Relaxed structures: W2S3Se

Biaxial strain was applied to a sheet of W2S3Se in its plane. Positive strain is tensile. Only the atoms relaxed in the strained cells.

A sheet of W2S3Se, +0.75% biaxial strain in its plane, relaxed in PBEsol (GPAW):
6
Lattice="5.5375 0 0 0 3.1999 0 0 0 16.3035" pbc="T T F"
S 3.69 0 6.515
S 0.924 1.6 6.546
W 5.523 0 8.075
W 2.783 1.6 8.075
S 3.691 0 9.621
Se 0.924 1.6 9.788

A sheet of W2S3Se, +0.75% biaxial strain in its plane, relaxed in PBE (VASP):
6
Lattice="5.6043 0 0 0 3.2385 0 0 0 16.3035" pbc="T T F"
S 3.734 0 6.512
S 0.936 1.619 6.546
W 5.588 0 8.075
W 2.818 1.619 8.074
S 3.735 0 9.621
Se 0.936 1.619 9.793

A sheet of W2S3Se, +1.5% biaxial strain in its plane, relaxed in PBEsol (GPAW):
6
Lattice="5.5787 0 0 0 3.2237 0 0 0 16.3035" pbc="T T F"
S 3.717 0 6.523
S 0.931 1.612 6.555
W 5.563 0 8.075
W 2.805 1.612 8.075
S 3.718 0 9.613
Se 0.931 1.612 9.779

A sheet of W2S3Se, +1.5% biaxial strain in its plane, relaxed in PBE (VASP):
6
Lattice="5.646 0 0 0 3.2626 0 0 0 16.3035" pbc="T T F"
S 3.762 0 6.52
S 0.943 1.631 6.555
W 5.629 0 8.075
W 2.84 1.631 8.074
S 3.763 0 9.613
Se 0.943 1.631 9.784

A sheet of W2S3Se, +3% biaxial strain in its plane, relaxed in PBEsol (GPAW):
6
Lattice="5.6611 0 0 0 3.2713 0 0 0 16.3035" pbc="T T F"
S 3.772 0 6.538
S 0.945 1.636 6.574
W 5.643 0 8.075
W 2.849 1.636 8.075
S 3.773 0 9.597
Se 0.945 1.636 9.761

A sheet of W2S3Se, +3% biaxial strain in its plane, relaxed in PBE (VASP):
6
Lattice="5.7294 0 0 0 3.3108 0 0 0 16.3035" pbc="T T F"
S 3.817 0 6.535
S 0.957 1.655 6.574
W 5.709 0 8.075
W 2.885 1.655 8.074
S 3.819 0 9.598
Se 0.956 1.655 9.766
